Computed properties of TaNbIrAl (F-43m)

TaNbIrAl was modelled from TaMoRuAl (F-43m; itself made from NbRu2Al by substitution) by replacing Mo by Nb, then replacing Ru by Ir.

How was it computed?
VASP relaxed the cell in PBEsol, with PBE PAW potentials (Al, Nb_sv, Ta_pv, Ir), a 450 eV cutoff, Gaussian smearing of 0.1 eV. A copy was also relaxed with the machine-learned potential SevenNet-0, r2SCAN (VASP) and LDA (Quantum ESPRESSO).

Computing times, on virtual CPUs of a shared server
Method | k-points | One run
PBEsol (VASP) | 11×11×11 | not given
LDA (Quantum ESPRESSO) | 11×11×11 | 2 min on 1 CPU
r2SCAN (VASP) | 11×11×11 | not given
SevenNet-0 | n/a | under 1 s on 1 CPU
One run is the wall time to compute the 4-atom cell from scratch, at fixed geometry with those k-points, plus any analysis of its bands, orbitals and charges, which differs between methods.

The density of states is a broadened average over interpolated bands, and can be 20% or more from the value at the Fermi level itself.

Where are the atoms?
The crystal is cubic (F-43m). Its primitive cell in extended XYZ format, in Å:
4
Lattice="0 3.1569 3.1569 3.1569 0 3.1569 3.1569 3.1569 0" pbc="T T T"
Al 0 0 0
Nb 1.578 1.578 1.578
Ir 4.735 4.735 4.735
Ta 3.157 3.157 3.157

What is known of its stability?
At 0 K, PBEsol finds no imaginary vibration at the zone centre.

What does the calculation predict?
Property | Method and value
Formation energy (eV/atom) | PBEsol gives −0.316, SevenNet-0 gives −0.489, LDA gives −0.311
Volume per atom (Å³) | PBEsol gives 15.73, SevenNet-0 gives 16.24, r2SCAN gives 16.07, LDA gives 15.41
Bulk modulus (GPa) | PBEsol gives 217, SevenNet-0 gives 213, r2SCAN gives 212
Density of states at E_F (states/eV per atom) | PBEsol gives 1.20, r2SCAN gives 1.18, LDA gives 1.16
Shear modulus (GPa) | PBEsol gives 70, SevenNet-0 gives 21, r2SCAN gives 67
Debye temperature from elasticity (K) | PBEsol gives 309, SevenNet-0 gives 172, r2SCAN gives 305
Highest phonon at Γ (cm⁻¹) | PBEsol gives 297, SevenNet-0 gives 262, r2SCAN gives 291

It has no band gap in PBEsol, and the states at the Fermi level are mainly Nb d and Ir d.